Relaxed structures: Y5Rh2Sn

One point defect at a time was put into Y5Rh2Sn: Y vacancy (site 2 of 3); Sn vacancy. The perfect cell has 32 atoms. Its lattice was held, and the atoms relaxed.

Y5Rh2Sn (Fmmm), relaxed in r2SCAN:
{"group": "Fmmm", "cell": {"a": 10.989, "b": 10.99, "c": 13.453}, "sites": [["Rh", "8g", 0.1386, 0, 0.5], ["Rh", "8h", 0, 0.1388, 0], ["Sn", "8f", 0.25, 0.25, 0.25], ["Y", "8e", 0.25, 0.25, 0], ["Y", "16m", 0, 0.1583, 0.3639], ["Y", "16n", 0.1584, 0, 0.136]]}

Y5Rh2Sn (Fmmm), relaxed in PBEsol:
{"group": "Fmmm", "cell": {"a": 10.847, "b": 10.852, "c": 13.312}, "sites": [["Rh", "8g", 0.1376, 0, 0.5], ["Rh", "8h", 0, 0.1378, 0], ["Sn", "8f", 0.25, 0.25, 0.25], ["Y", "8e", 0.25, 0.25, 0], ["Y", "16m", 0, 0.1591, 0.3635], ["Y", "16n", 0.1591, 0, 0.1364]]}

A neutral Y vacancy (site 2 of 3) in Y5Rh2Sn (Fmmm), 32-atom cell, relaxed in r2SCAN:
31
Lattice="3.8857 3.8857 -6.7264 3.8857 3.8857 6.7264 7.7701 -7.7701 0" pbc="T T T"
Y 7.183 0.266 -6.42
Y 4.151 3.298 -6.42
Y 10.316 -1.339 -4.921
Sn 11.559 -3.868 -3.329
Sn 7.787 -0.096 -3.329
Y 6.404 2.519 -2.11
Y 12.982 -1.189 -1.818
Y 10.466 1.327 -1.818
Y 8.937 -2.718 -1.734
Y 5.176 -1.337 -1.739
Y 2.548 1.291 -1.739
Rh 8.72 2.792 -0.29
Rh 6.677 4.835 -0.29
Rh 2.98 -0.905 -0.143
Rh 10.567 -1.089 -0.02
Y 7.755 0.091 -0.01
Rh 12.667 1.012 0.025
Y 3.976 3.87 -0.01
Rh 8.848 -4.942 0.102
Rh 6.713 -2.807 0.102
Rh 5.093 1.208 0.098
Y 9.042 -2.613 1.829
Y 12.842 -1.21 1.782
Y 10.446 1.187 1.782
Y 6.852 2.967 1.761
Y 5.179 -1.22 1.852
Y 2.665 1.294 1.852
Sn 11.701 -3.813 3.377
Sn 7.842 0.046 3.377
Y 5.13 1.245 4.546
Y 10.336 -1.319 5.093

A neutral Y vacancy (site 2 of 3) in Y5Rh2Sn (Fmmm), 32-atom cell, relaxed in PBEsol:
31
Lattice="3.8368 3.8368 -6.6562 3.8368 3.8368 6.6562 7.6701 -7.6701 0" pbc="T T T"
Y 7.157 0.237 -6.388
Y 4.072 3.322 -6.388
Y 10.191 -1.314 -4.865
Sn 11.418 -3.822 -3.304
Sn 7.683 -0.087 -3.304
Y 6.325 2.49 -2.075
Y 12.805 -1.175 -1.819
Y 10.33 1.3 -1.819
Y 8.818 -2.687 -1.738
Y 5.116 -1.304 -1.73
Y 2.531 1.281 -1.73
Rh 8.613 2.754 -0.276
Rh 6.589 4.778 -0.276
Rh 2.941 -0.894 -0.124
Rh 10.429 -1.077 -0.03
Y 7.664 0.081 -0.007
Rh 12.501 0.996 0.017
Y 3.916 3.829 -0.007
Rh 8.725 -4.883 0.1
Rh 6.622 -2.781 0.1
Rh 5.025 1.19 0.103
Y 8.928 -2.578 1.824
Y 5.112 -1.21 1.843
Y 12.684 -1.198 1.771
Y 10.307 1.179 1.771
Y 2.625 1.277 1.843
Y 6.759 2.924 1.774
Sn 11.556 -3.768 3.353
Sn 7.738 0.051 3.353
Y 5.057 1.222 4.531
Y 10.209 -1.296 5.021

A neutral Sn vacancy in Y5Rh2Sn (Fmmm), 32-atom cell, relaxed in r2SCAN:
{"group": "C222", "cell": {"a": 10.99, "b": 13.453, "c": 10.989}, "sites": [["Rh", "4k", 0.25, 0.25, 0.1118], ["Rh", "4k", 0.25, 0.25, 0.3924], ["Rh", "8l", 0.1098, 0.251, 0.7429], ["Sn", "2a", 0, 0, 0], ["Sn", "2b", 0, 0.5, 0], ["Sn", "2d", 0, 0, 0.5], ["Y", "4g", 0, 0.247, 0], ["Y", "4h", 0, 0.2421, 0.5], ["Y", "8l", 0.091, 0.3846, 0.2474], ["Y", "8l", 0.0938, 0.1133, 0.2494], ["Y", "8l", 0.2483, 0.385, 0.9071], ["Y", "8l", 0.2497, 0.3866, 0.5919]]}

A neutral Sn vacancy in Y5Rh2Sn (Fmmm), 32-atom cell, relaxed in PBEsol:
{"group": "C222", "cell": {"a": 10.852, "b": 13.312, "c": 10.847}, "sites": [["Rh", "4k", 0.25, 0.25, 0.1133], ["Rh", "4k", 0.25, 0.25, 0.3911], ["Rh", "8l", 0.1111, 0.2507, 0.7435], ["Sn", "2a", 0, 0, 0], ["Sn", "2b", 0, 0.5, 0], ["Sn", "2d", 0, 0, 0.5], ["Y", "4g", 0, 0.2478, 0], ["Y", "4h", 0, 0.2416, 0.5], ["Y", "8l", 0.09, 0.3852, 0.2482], ["Y", "8l", 0.093, 0.1128, 0.2491], ["Y", "8l", 0.2487, 0.3853, 0.9078], ["Y", "8l", 0.2489, 0.3872, 0.5909]]}
